Relaxed structures: C5H8N4O4

Hydrostatic pressure was applied to C5H8N4O4. The atoms and the lattice relaxed at each pressure.

C5H8N4O4 (Cc), relaxed in r2SCAN+D3(BJ) (our DFT code):
{"group": "Cc", "cell": {"a": 15.993, "b": 4.939, "c": 10.195, "beta": 109.86}, "sites": [["C", "4a", 0.1072, 0.4855, 0.3013], ["C", "4a", 0.321, 0.2043, 0.7441], ["C", "4a", 0.3628, 0.0719, 0.8836], ["C", "4a", 0.3648, 0.4556, 0.7174], ["C", "4a", 0.4892, 0.3755, 0.9303], ["H", "4a", 0.1076, 0.1567, 0.1823], ["H", "4a", 0.1271, 0.2172, 0.9451], ["H", "4a", 0.2082, 0.2161, 0.3162], ["H", "4a", 0.2188, 0.4239, 0.9717], ["H", "4a", 0.2509, 0.2447, 0.7263], ["H", "4a", 0.3228, 0.0565, 0.6645], ["H", "4a", 0.4753, 0.0821, 0.0619], ["H", "4a", 0.4809, 0.3206, 0.287], ["N", "4a", 0.1457, 0.2772, 0.2594], ["N", "4a", 0.1576, 0.3645, 0.9088], ["N", "4a", 0.4451, 0.1616, 0.9627], ["N", "4a", 0.448, 0.489, 0.3082], ["O", "4a", 0.0262, 0.4572, 0.7394], ["O", "4a", 0.0627, 0.055, 0.5093], ["O", "4a", 0.3268, 0.1126, 0.4243], ["O", "4a", 0.3299, 0.3949, 0.1186]]}

C5H8N4O4 (Cc), relaxed in rVV10 (our DFT code):
{"group": "Cc", "cell": {"a": 16.103, "b": 4.96, "c": 10.214, "beta": 109.85}, "sites": [["C", "4a", 0.1079, 0.4844, 0.3016], ["C", "4a", 0.3204, 0.204, 0.7435], ["C", "4a", 0.3626, 0.0712, 0.8835], ["C", "4a", 0.3642, 0.4559, 0.7164], ["C", "4a", 0.4891, 0.3763, 0.9305], ["H", "4a", 0.1088, 0.1539, 0.1823], ["H", "4a", 0.1268, 0.2159, 0.9455], ["H", "4a", 0.2096, 0.2156, 0.3168], ["H", "4a", 0.2192, 0.4209, 0.9734], ["H", "4a", 0.2505, 0.2461, 0.7269], ["H", "4a", 0.3214, 0.0558, 0.663], ["H", "4a", 0.4755, 0.0803, 0.0629], ["H", "4a", 0.4805, 0.3183, 0.2862], ["N", "4a", 0.1468, 0.2764, 0.2595], ["N", "4a", 0.1579, 0.3625, 0.909], ["N", "4a", 0.445, 0.1614, 0.9632], ["N", "4a", 0.4474, 0.4875, 0.3076], ["O", "4a", 0.0262, 0.4605, 0.7394], ["O", "4a", 0.0629, 0.0535, 0.5098], ["O", "4a", 0.3267, 0.1152, 0.4246], ["O", "4a", 0.3292, 0.3937, 0.1166]]}

C5H8N4O4 (Cc), relaxed in HSE06+D3(BJ) (our DFT code):
{"group": "Cc", "cell": {"a": 16.005, "b": 5.005, "c": 10.428, "beta": 111.19}, "sites": [["C", "4a", 0.1062, 0.4927, 0.3022], ["C", "4a", 0.3225, 0.1997, 0.742], ["C", "4a", 0.3639, 0.0782, 0.8821], ["C", "4a", 0.3654, 0.4479, 0.7158], ["C", "4a", 0.489, 0.3843, 0.9315], ["H", "4a", 0.1067, 0.1754, 0.1819], ["H", "4a", 0.126, 0.2216, 0.9469], ["H", "4a", 0.2073, 0.2255, 0.3184], ["H", "4a", 0.2183, 0.425, 0.9745], ["H", "4a", 0.2515, 0.2369, 0.7199], ["H", "4a", 0.3261, 0.0507, 0.667], ["H", "4a", 0.4754, 0.0999, 0.0621], ["H", "4a", 0.4805, 0.3252, 0.2868], ["N", "4a", 0.1447, 0.289, 0.2614], ["N", "4a", 0.1563, 0.3671, 0.9121], ["N", "4a", 0.4455, 0.1739, 0.9631], ["N", "4a", 0.448, 0.4905, 0.3083], ["O", "4a", 0.0255, 0.4463, 0.7377], ["O", "4a", 0.0616, 0.04, 0.5114], ["O", "4a", 0.328, 0.1016, 0.4212], ["O", "4a", 0.3303, 0.4106, 0.1161]]}

C5H8N4O4 (Cc), relaxed in optB88-vdW (CP2K):
{"group": "Cc", "cell": {"a": 15.869, "b": 4.979, "c": 10.246, "beta": 109.72}, "sites": [["C", "4a", 0.1065, 0.4882, 0.3009], ["C", "4a", 0.3209, 0.1966, 0.7424], ["C", "4a", 0.3624, 0.0675, 0.8829], ["C", "4a", 0.3651, 0.4491, 0.7168], ["C", "4a", 0.4903, 0.3731, 0.9318], ["H", "4a", 0.1063, 0.1584, 0.1817], ["H", "4a", 0.1266, 0.2162, 0.9466], ["H", "4a", 0.2087, 0.2173, 0.316], ["H", "4a", 0.2191, 0.4259, 0.9735], ["H", "4a", 0.2495, 0.2359, 0.7231], ["H", "4a", 0.3243, 0.0482, 0.6636], ["H", "4a", 0.4754, 0.0803, 0.0643], ["H", "4a", 0.4818, 0.3206, 0.2875], ["N", "4a", 0.1455, 0.281, 0.2578], ["N", "4a", 0.1577, 0.3626, 0.909], ["N", "4a", 0.4457, 0.1577, 0.9635], ["N", "4a", 0.4489, 0.4923, 0.3089], ["O", "4a", 0.0238, 0.4535, 0.7386], ["O", "4a", 0.0648, 0.0557, 0.5124], ["O", "4a", 0.3254, 0.1173, 0.424], ["O", "4a", 0.3299, 0.4007, 0.117]]}

C5H8N4O4 (Cc), at 2 GPa, relaxed in r2SCAN+D3(BJ) (our DFT code) (doubtful: two programs disagree under rVV10):
{"group": "Cc", "cell": {"a": 15.75, "b": 4.779, "c": 9.793, "beta": 108.46}, "sites": [["C", "4a", 0.1092, 0.4779, 0.2998], ["C", "4a", 0.3175, 0.2081, 0.7464], ["C", "4a", 0.3608, 0.0618, 0.8861], ["C", "4a", 0.3634, 0.4636, 0.7181], ["C", "4a", 0.4898, 0.3644, 0.929], ["H", "4a", 0.1105, 0.1356, 0.179], ["H", "4a", 0.1275, 0.2108, 0.9458], ["H", "4a", 0.2116, 0.206, 0.3141], ["H", "4a", 0.2204, 0.4224, 0.9728], ["H", "4a", 0.2479, 0.2565, 0.7349], ["H", "4a", 0.3161, 0.059, 0.6603], ["H", "4a", 0.476, 0.0578, 0.064], ["H", "4a", 0.4821, 0.3127, 0.2851], ["N", "4a", 0.1488, 0.2661, 0.2547], ["N", "4a", 0.159, 0.363, 0.9081], ["N", "4a", 0.4448, 0.1442, 0.9629], ["N", "4a", 0.448, 0.487, 0.3071], ["O", "4a", 0.027, 0.4685, 0.7394], ["O", "4a", 0.0649, 0.0723, 0.5073], ["O", "4a", 0.3246, 0.1309, 0.4289], ["O", "4a", 0.3287, 0.3775, 0.1184]]}

C5H8N4O4 (Cc), at 2 GPa, relaxed in rVV10 (our DFT code) (doubtful: two programs disagree under rVV10):
{"group": "Cc", "cell": {"a": 15.986, "b": 4.8, "c": 9.782, "beta": 108.74}, "sites": [["C", "4a", 0.11, 0.479, 0.3009], ["C", "4a", 0.317, 0.2104, 0.7452], ["C", "4a", 0.3607, 0.0615, 0.8854], ["C", "4a", 0.3629, 0.4657, 0.7166], ["C", "4a", 0.4893, 0.3641, 0.9291], ["H", "4a", 0.1118, 0.1333, 0.1809], ["H", "4a", 0.1269, 0.205, 0.9461], ["H", "4a", 0.213, 0.21, 0.3154], ["H", "4a", 0.2207, 0.4117, 0.9745], ["H", "4a", 0.2483, 0.2612, 0.7354], ["H", "4a", 0.3142, 0.0619, 0.6573], ["H", "4a", 0.4761, 0.0537, 0.0647], ["H", "4a", 0.4814, 0.3107, 0.2846], ["N", "4a", 0.15, 0.2681, 0.2556], ["N", "4a", 0.1592, 0.3555, 0.9082], ["N", "4a", 0.4445, 0.1432, 0.9631], ["N", "4a", 0.4473, 0.4853, 0.3063], ["O", "4a", 0.0273, 0.4734, 0.7409], ["O", "4a", 0.0646, 0.0735, 0.5082], ["O", "4a", 0.325, 0.1337, 0.4282], ["O", "4a", 0.3282, 0.3737, 0.1157]]}

C5H8N4O4 (Cc), at 2 GPa, relaxed in HSE06+D3(BJ) (our DFT code):
{"group": "Cc", "cell": {"a": 15.741, "b": 4.825, "c": 9.896, "beta": 109.19}, "sites": [["C", "4a", 0.1088, 0.4827, 0.3005], ["C", "4a", 0.3182, 0.2066, 0.7451], ["C", "4a", 0.3616, 0.0669, 0.8853], ["C", "4a", 0.3635, 0.4601, 0.717], ["C", "4a", 0.4896, 0.3706, 0.9296], ["H", "4a", 0.1099, 0.1464, 0.1796], ["H", "4a", 0.127, 0.2107, 0.9453], ["H", "4a", 0.2112, 0.2118, 0.3161], ["H", "4a", 0.2203, 0.4204, 0.974], ["H", "4a", 0.2483, 0.2534, 0.7319], ["H", "4a", 0.3175, 0.0573, 0.6611], ["H", "4a", 0.4765, 0.0699, 0.0645], ["H", "4a", 0.4815, 0.3153, 0.2847], ["N", "4a", 0.1482, 0.2726, 0.2569], ["N", "4a", 0.1585, 0.3621, 0.909], ["N", "4a", 0.4452, 0.1532, 0.9634], ["N", "4a", 0.4479, 0.4872, 0.3069], ["O", "4a", 0.0268, 0.4626, 0.7387], ["O", "4a", 0.0643, 0.0628, 0.5083], ["O", "4a", 0.3255, 0.122, 0.4272], ["O", "4a", 0.3284, 0.3857, 0.1172]]}

C5H8N4O4 (Cc), at 4 GPa, relaxed in r2SCAN+D3(BJ) (our DFT code) (doubtful: two programs disagree under rVV10):
{"group": "Cc", "cell": {"a": 15.728, "b": 4.659, "c": 9.51, "beta": 108.04}, "sites": [["C", "4a", 0.1108, 0.4742, 0.2999], ["C", "4a", 0.3148, 0.2157, 0.748], ["C", "4a", 0.3597, 0.0553, 0.8867], ["C", "4a", 0.3628, 0.4712, 0.7174], ["C", "4a", 0.4899, 0.356, 0.9275], ["H", "4a", 0.1127, 0.1217, 0.1778], ["H", "4a", 0.1275, 0.2037, 0.9475], ["H", "4a", 0.2139, 0.2018, 0.3139], ["H", "4a", 0.2215, 0.4165, 0.9755], ["H", "4a", 0.2471, 0.2754, 0.744], ["H", "4a", 0.3081, 0.0666, 0.6559], ["H", "4a", 0.4767, 0.0385, 0.0645], ["H", "4a", 0.4831, 0.3077, 0.2829], ["N", "4a", 0.1511, 0.2604, 0.2523], ["N", "4a", 0.1597, 0.3596, 0.9095], ["N", "4a", 0.4446, 0.1309, 0.9618], ["N", "4a", 0.4482, 0.4857, 0.3052], ["O", "4a", 0.0283, 0.4762, 0.7398], ["O", "4a", 0.0658, 0.0854, 0.5061], ["O", "4a", 0.3238, 0.1445, 0.4302], ["O", "4a", 0.3286, 0.3628, 0.1162]]}

C5H8N4O4 (Cc), at 4 GPa, relaxed in rVV10 (our DFT code) (doubtful: two programs disagree under rVV10):
{"group": "Cc", "cell": {"a": 15.919, "b": 4.689, "c": 9.527, "beta": 108.26}, "sites": [["C", "4a", 0.1113, 0.4754, 0.3007], ["C", "4a", 0.3146, 0.2161, 0.7466], ["C", "4a", 0.3597, 0.0548, 0.886], ["C", "4a", 0.3625, 0.4715, 0.716], ["C", "4a", 0.4897, 0.3558, 0.9278], ["H", "4a", 0.1134, 0.1201, 0.1797], ["H", "4a", 0.1271, 0.1992, 0.9476], ["H", "4a", 0.2147, 0.2048, 0.3153], ["H", "4a", 0.2217, 0.4087, 0.977], ["H", "4a", 0.2476, 0.2775, 0.7439], ["H", "4a", 0.307, 0.0673, 0.6536], ["H", "4a", 0.4768, 0.0355, 0.065], ["H", "4a", 0.4825, 0.3068, 0.2825], ["N", "4a", 0.1517, 0.2622, 0.253], ["N", "4a", 0.1598, 0.3537, 0.9094], ["N", "4a", 0.4445, 0.1298, 0.9619], ["N", "4a", 0.4477, 0.485, 0.3047], ["O", "4a", 0.0283, 0.4794, 0.741], ["O", "4a", 0.0657, 0.0857, 0.5073], ["O", "4a", 0.324, 0.1463, 0.4296], ["O", "4a", 0.3283, 0.362, 0.1137]]}

C5H8N4O4 (Cc), at 4 GPa, relaxed in HSE06+D3(BJ) (our DFT code):
{"group": "Cc", "cell": {"a": 15.699, "b": 4.693, "c": 9.587, "beta": 108.53}, "sites": [["C", "4a", 0.1103, 0.4774, 0.3003], ["C", "4a", 0.3156, 0.2134, 0.7467], ["C", "4a", 0.3604, 0.0597, 0.8864], ["C", "4a", 0.3627, 0.4683, 0.7167], ["C", "4a", 0.4898, 0.3621, 0.9281], ["H", "4a", 0.1124, 0.1301, 0.1781], ["H", "4a", 0.127, 0.2034, 0.9466], ["H", "4a", 0.2138, 0.2063, 0.3154], ["H", "4a", 0.2213, 0.414, 0.9758], ["H", "4a", 0.2473, 0.2703, 0.7405], ["H", "4a", 0.3103, 0.0636, 0.6567], ["H", "4a", 0.4771, 0.0497, 0.0654], ["H", "4a", 0.4824, 0.3086, 0.2829], ["N", "4a", 0.1506, 0.2652, 0.2543], ["N", "4a", 0.1591, 0.3586, 0.9097], ["N", "4a", 0.445, 0.1393, 0.9628], ["N", "4a", 0.4479, 0.4849, 0.3052], ["O", "4a", 0.0279, 0.4731, 0.7394], ["O", "4a", 0.0654, 0.0766, 0.5068], ["O", "4a", 0.3245, 0.1367, 0.4292], ["O", "4a", 0.3279, 0.37, 0.1157]]}

C5H8N4O4 (Cc), at 6 GPa, relaxed in r2SCAN+D3(BJ) (our DFT code):
{"group": "Cc", "cell": {"a": 15.691, "b": 4.576, "c": 9.293, "beta": 107.64}, "sites": [["C", "4a", 0.112, 0.4708, 0.2998], ["C", "4a", 0.3131, 0.2207, 0.7491], ["C", "4a", 0.3591, 0.0506, 0.887], ["C", "4a", 0.3622, 0.4764, 0.7165], ["C", "4a", 0.4898, 0.3515, 0.9262], ["H", "4a", 0.1148, 0.1101, 0.1775], ["H", "4a", 0.127, 0.199, 0.9485], ["H", "4a", 0.216, 0.199, 0.3145], ["H", "4a", 0.2219, 0.4123, 0.9782], ["H", "4a", 0.2469, 0.2872, 0.751], ["H", "4a", 0.3028, 0.0722, 0.6529], ["H", "4a", 0.4774, 0.025, 0.0644], ["H", "4a", 0.4835, 0.3033, 0.2804], ["N", "4a", 0.1529, 0.255, 0.2512], ["N", "4a", 0.1598, 0.358, 0.9109], ["N", "4a", 0.4445, 0.122, 0.9607], ["N", "4a", 0.4481, 0.4844, 0.303], ["O", "4a", 0.0292, 0.4826, 0.7394], ["O", "4a", 0.066, 0.0921, 0.5055], ["O", "4a", 0.3237, 0.1553, 0.4312], ["O", "4a", 0.328, 0.3525, 0.1145]]}

C5H8N4O4 (Cc), at 6 GPa, relaxed in rVV10 (our DFT code):
{"group": "Cc", "cell": {"a": 15.853, "b": 4.607, "c": 9.317, "beta": 107.68}, "sites": [["C", "4a", 0.1124, 0.4708, 0.3004], ["C", "4a", 0.3131, 0.22, 0.7482], ["C", "4a", 0.3592, 0.0501, 0.8867], ["C", "4a", 0.3618, 0.4762, 0.7155], ["C", "4a", 0.4895, 0.3523, 0.9264], ["H", "4a", 0.1156, 0.1081, 0.1789], ["H", "4a", 0.1264, 0.1965, 0.9484], ["H", "4a", 0.2167, 0.2006, 0.3158], ["H", "4a", 0.2219, 0.4068, 0.9793], ["H", "4a", 0.2471, 0.2865, 0.7507], ["H", "4a", 0.3027, 0.0716, 0.6515], ["H", "4a", 0.4775, 0.0226, 0.0646], ["H", "4a", 0.4827, 0.3021, 0.2798], ["N", "4a", 0.1537, 0.2558, 0.2516], ["N", "4a", 0.1599, 0.3541, 0.9106], ["N", "4a", 0.4444, 0.1217, 0.9609], ["N", "4a", 0.4476, 0.4834, 0.3025], ["O", "4a", 0.0293, 0.4862, 0.7401], ["O", "4a", 0.0657, 0.0906, 0.5064], ["O", "4a", 0.324, 0.1571, 0.4313], ["O", "4a", 0.3275, 0.352, 0.1126]]}

C5H8N4O4 (Cc), at 6 GPa, relaxed in HSE06+D3(BJ) (our DFT code):
{"group": "Cc", "cell": {"a": 15.657, "b": 4.601, "c": 9.355, "beta": 108.09}, "sites": [["C", "4a", 0.1115, 0.4735, 0.3005], ["C", "4a", 0.3137, 0.2187, 0.7477], ["C", "4a", 0.3597, 0.0543, 0.8867], ["C", "4a", 0.3622, 0.474, 0.7159], ["C", "4a", 0.4898, 0.3558, 0.9266], ["H", "4a", 0.1142, 0.1178, 0.1774], ["H", "4a", 0.1269, 0.1984, 0.9477], ["H", "4a", 0.2155, 0.2021, 0.3157], ["H", "4a", 0.222, 0.4105, 0.9782], ["H", "4a", 0.2469, 0.2835, 0.7476], ["H", "4a", 0.3047, 0.0693, 0.6532], ["H", "4a", 0.4777, 0.0346, 0.0655], ["H", "4a", 0.483, 0.3042, 0.2808], ["N", "4a", 0.1522, 0.2588, 0.253], ["N", "4a", 0.1595, 0.3573, 0.911], ["N", "4a", 0.4449, 0.1288, 0.9617], ["N", "4a", 0.4479, 0.4838, 0.3033], ["O", "4a", 0.0287, 0.4797, 0.7396], ["O", "4a", 0.0658, 0.0855, 0.506], ["O", "4a", 0.3241, 0.1481, 0.4304], ["O", "4a", 0.3276, 0.3588, 0.1139]]}
